Relaxed structures: ZnAl2Se4

In ZnAl2Se4, every Se atom was replaced by S or Te. Each began in the structure of ZnAl2Se4, and the atoms and the lattice relaxed within its symmetry.

ZnAl2Se4 (P-42m), relaxed in LDA (GPAW):
{"group": "P-42m", "cell": {"a": 5.361, "c": 5.497}, "sites": [["Al", "2f", 0, 0.5, 0.5], ["Se", "4n", 0.2692, 0.2692, 0.2349], ["Zn", "1a", 0, 0, 0]]}

ZnAl2S4 (P-42m), relaxed in r2SCAN (VASP):
{"group": "P-42m", "cell": {"a": 5.171, "c": 5.37}, "sites": [["Al", "2f", 0, 0.5, 0.5], ["S", "4n", 0.261, 0.261, 0.2508], ["Zn", "1a", 0, 0, 0]]}

ZnAl2S4 (P-42m), relaxed in PBEsol (Quantum ESPRESSO):
{"group": "P-42m", "cell": {"a": 5.141, "c": 5.32}, "sites": [["Al", "2f", 0, 0.5, 0.5], ["S", "4n", 0.2644, 0.2644, 0.2451], ["Zn", "1a", 0, 0, 0]]}

ZnAl2S4 (P-42m), relaxed in LDA (GPAW):
{"group": "P-42m", "cell": {"a": 5.099, "c": 5.239}, "sites": [["Al", "2f", 0, 0.5, 0.5], ["S", "4n", 0.265, 0.265, 0.2419], ["Zn", "1a", 0, 0, 0]]}

ZnAl2Te4 (P-42m), relaxed in PBEsol (Quantum ESPRESSO):
{"group": "P-42m", "cell": {"a": 5.878, "c": 6.006}, "sites": [["Al", "2f", 0, 0.5, 0.5], ["Te", "4n", 0.2707, 0.2707, 0.23], ["Zn", "1a", 0, 0, 0]]}

ZnAl2S4 (P-42m), held on the lattice of ZnAl2Se4, relaxed in r2SCAN (VASP):
{"group": "P-42m", "cell": {"a": 5.445, "c": 5.64}, "sites": [["Al", "2f", 0, 0.5, 0.5], ["S", "4n", 0.2499, 0.2499, 0.2659], ["Zn", "1a", 0, 0, 0]]}

ZnAl2S4 (P-42m), held on the lattice of ZnAl2Se4, relaxed in PBEsol (Quantum ESPRESSO):
{"group": "P-42m", "cell": {"a": 5.409, "c": 5.578}, "sites": [["Al", "2f", 0, 0.5, 0.5], ["S", "4n", 0.2521, 0.2521, 0.2605], ["Zn", "1a", 0, 0, 0]]}

ZnAl2S4 (P-42m), held on the lattice of ZnAl2Se4, relaxed in LDA (GPAW):
{"group": "P-42m", "cell": {"a": 5.361, "c": 5.497}, "sites": [["Al", "2f", 0, 0.5, 0.5], ["S", "4n", 0.2525, 0.2525, 0.2572], ["Zn", "1a", 0, 0, 0]]}
